Relaxed structures: LiMn2S4

A uniaxial stress strained LiMn2S4 along [110]. Positive strain is tensile. Indices refer to the conventional cell of the ordered crystal (Fd-3m). The atoms and the rest of the lattice relaxed, so that the only stress is the imposed one.

LiMn2S4 (Fd-3m), -0.75% uniaxial strain along [110], spin-polarized, relaxed in PBE (Quantum ESPRESSO):
{"group": "Imma", "cell": {"a": 6.915, "b": 6.973, "c": 9.887}, "sites": [["Li", "4e", 0, 0.25, 0.3737], ["Mn", "4a", 0, 0, 0], ["Mn", "4d", 0.25, 0.25, 0.75], ["S", "8h", 0, 0.0239, 0.763], ["S", "8i", 0.2267, 0.25, 0.987]]}

LiMn2S4 (Fd-3m), -1.5% uniaxial strain along [110], spin-polarized, relaxed in PBE (Quantum ESPRESSO):
{"group": "Imma", "cell": {"a": 6.863, "b": 6.981, "c": 9.924}, "sites": [["Li", "4e", 0, 0.25, 0.3723], ["Mn", "4a", 0, 0, 0], ["Mn", "4d", 0.25, 0.25, 0.75], ["S", "8h", 0, 0.0231, 0.7638], ["S", "8i", 0.228, 0.25, 0.9863]]}

LiMn2S4 (Fd-3m), -2.25% uniaxial strain along [110], spin-polarized, relaxed in PBE (Quantum ESPRESSO):
{"group": "Imma", "cell": {"a": 6.811, "b": 6.988, "c": 9.96}, "sites": [["Li", "4e", 0, 0.25, 0.3711], ["Mn", "4a", 0, 0, 0], ["Mn", "4d", 0.25, 0.25, 0.75], ["S", "8h", 0, 0.0224, 0.7646], ["S", "8i", 0.2294, 0.25, 0.9856]]}

LiMn2S4 (Fd-3m), -2.25% uniaxial strain along [110], other dimensions held, spin-polarized, relaxed in PBE (Quantum ESPRESSO):
{"group": "Imma", "cell": {"a": 6.811, "b": 6.968, "c": 9.854}, "sites": [["Li", "4e", 0, 0.25, 0.3713], ["Mn", "4a", 0, 0, 0], ["Mn", "4d", 0.25, 0.25, 0.75], ["S", "8h", 0, 0.0226, 0.7632], ["S", "8i", 0.2289, 0.25, 0.9871]]}
